Computed properties of Pd2Ni (P-3m1)

Pd2Ni was derived from Pt2Ni (P-3m1) by replacing Pt by Pd.

The geometry is from r2SCAN (VASP, 500 eV cutoff) under symmetry constraints. Single-point runs followed with the hybrid HSE06 (our DFT code). Values from PBEsol (VASP) and the machine-learned potential PET-OMat-S follow a separate relaxation.

Computing times, on virtual CPUs of a shared Intel Xeon server
Method | k-points | One run
r2SCAN (VASP) | 16×16×6 | not given
PBEsol (VASP) | 16×16×6 | not given
r2SCAN+SOC (VASP) | 16×16×6 | not given
r2SCAN+rVV10 (our DFT code) | 16×16×6 | 79 s on 1 CPU
HSE06 (our DFT code) | 13×13×5 | 76 s on 6 CPUs
RPA@PBEsol (VASP) | n/a | not given
PET-OMat-S | n/a | under 1 s on 1 CPU
One run is the wall time to compute the 3-atom cell from scratch, at fixed geometry with those k-points, plus any analysis of its bands, orbitals and charges, which differs between methods. The RPA's time for a cell covers about twenty starts of its program, on the primitive cell and several k-meshes, which count as one run.

r2SCAN tends to overstate a metal's moments. Optical values are for the mean permittivity over polarisations, from direct transitions, broadened by 0.1 eV or more, and lack excitons, local fields and phonons. They have a k-mesh of their own (34×34×12), which can leave them a few per cent off. Free electrons have Gaussian fillings of 0.2 eV here, and an assumed damping of 0.1 eV. In tests on known metals, the reflectance of orange or red light was typically 5 points off, but up to 30 in coloured ones such as copper and gold. In tests on known crystals, the index and extinction at 193 nm were typically 0.1 off, and at times 0.6. HSE06 tends to make a metal's bands too wide and its moments too large, so a GGA is often nearer to measurement. Bulk Pd2Ni was computed with parallel spins. At its relaxed geometry under PBEsol, the lower of two antiparallel starts ends about 30 meV per magnetic atom higher, and no other order was tried. That test may not hold for r2SCAN, which finds much larger moments.

Property | r2SCAN | HSE06 | PBEsol | PET-OMat-S
Formation energy (eV/atom) | −0.013 | n/a | 0.044 | 0.025
Spin moment per atom (μB) | 0.55 | 0.64 | 0.51 | n/a
Volume per atom (Å³) | 13.86 | n/a | 13.37 | 13.97
Reflectance at 589 nm (%) | 67.7 | n/a | 71.7 | n/a
Refractive index at 589 nm | 2.57 | n/a | 2.07 | n/a
Extinction coefficient at 193 nm | 1.64 | n/a | 1.63 | n/a
Bulk modulus (GPa) | n/a | n/a | 204 | 170

It has no band gap in r2SCAN, and the states at the Fermi level are mainly Pd d and Ni d. It has none in HSE06 either. Local-orbital vdW-DF2 in the program SIESTA disagrees on the volume per atom, giving 15.64 Å³.

At 0 K, PBEsol finds no imaginary vibration at the zone centre. The RPA's numerical error is about 5 meV per atom in a crystal with a clear gap and 15 in one without (40 in a magnetic metal), or at times three times that, so it doesn't resolve smaller differences. Its formation energies count from magnetic elements whose own energies can be 0.1 to 0.2 eV per atom off. In RPA@PBEsol (VASP), at the r2SCAN geometry and so with some strain energy, this crystal's formation energy from the elements is −0.005 eV/atom.

data_Pd2Ni
_symmetry_space_group_name_H-M 'P-3m1'
_symmetry_Int_Tables_number 164
_cell_length_a 2.732
_cell_length_b 2.732
_cell_length_c 6.435
_cell_angle_alpha 90
_cell_angle_beta 90
_cell_angle_gamma 120
loop_
_atom_site_label
_atom_site_fract_x
_atom_site_fract_y
_atom_site_fract_z
Ni1 0 0 0
Pd1 0.3333 0.6667 0.3176